Relaxed structures: MoO2

In MoO2, every Mo atom was replaced by Ti, V, Cr or W. Each began in the structure of MoO2, and the atoms and the lattice relaxed within its symmetry.

CrO2 (P42/mnm), held on the lattice of MoO2, spin-polarized, relaxed in PBEsol (VASP):
{"group": "P4_2/mnm", "cell": {"a": 4.62, "c": 3.162}, "sites": [["Cr", "2b", 0, 0, 0.5], ["O", "4g", 0.1915, 0.8085, 0]]}
